Magnetic moments of TiCrMn (Amm2)

The starting structure is Materials Project mp-1216946.

Method
VASP relaxed the atoms and the lattice in PBE, with PBE PAW potentials (Ti_pv, Cr_pv, Mn_pv), a 520 eV cutoff, Gaussian smearing of 0.1 eV and 4×6×6 k-points along the computed cell's own vectors. The spins are collinear and spin–orbit coupling is left out, so no moment has an orbital part. An atom's moment is the part within a sphere round it, so the atoms' moments needn't add up to the cell's.

Computing times, on virtual CPUs of a shared server
Method | k-points | Work | Runs | Total CPU time
PBE (VASP) | 4×6×6 | 1 cell of 12 atoms, relaxed | 6 | 14 h
A total includes any relaxation, mostly from another method's geometry, and further runs for band edges, spin states, other properties or references, whose cells and meshes can differ.

The PBE formation energy is against the pure elements, each relaxed by the same method, and has no fitted corrections. In a test on known compounds, such values lay typically 0.05 eV per atom from measured enthalpies, and over 0.18 in one case of ten. It doesn't show whether the crystal is stable against other compounds.

Structure
The crystal is orthorhombic, Amm2 (No. 38), with a = 7.812 Å, b = 4.810 Å, c = 8.330 Å. These and the sites are of the conventional cell, and the computed one has 12 atoms.

Element | Site | Position | Spin moment in PBE (μB)
Ti | 4c | 0.1893, 0, 0.6667 | 0.00
Ti | 4c | 0.3136, 0, 0.3332 | 0.00
Cr | 4c | 0.2565, 0, 0.0012 | 0.00
Cr | 4d | 0, 0.2455, 0.4144 | 0.00
Mn | 2a | 0, 0, 0.1704 | 0.00
Mn | 4e | 1/2, 0.2590, 0.0858 | 0.00
Mn | 2b | 1/2, 0, 0.8268 | 0.00

Results
Property | Method and value
Net spin moment of the 12-atom cell | PBE gives 0.00 μB
Formation energy | PBE gives −0.182 eV/atom
Volume | PBE gives 13.04 Å³ per atom

In PBE the state given has no atom with a moment of 0.1 μB or more, and no gap or one of under 0.1 eV. Its spins started with sizes of 3 μB on Cr and 4 μB on Mn. The crystal was first relaxed from a start with parallel spins, and two other patterns of signs were then tried at that geometry. Both ended with much the same moments as the first. An order that wasn't tried may lie lower. The relaxation kept the symmetry of the atoms and their starting spins. Any distortions of under 0.02 Å were then averaged out.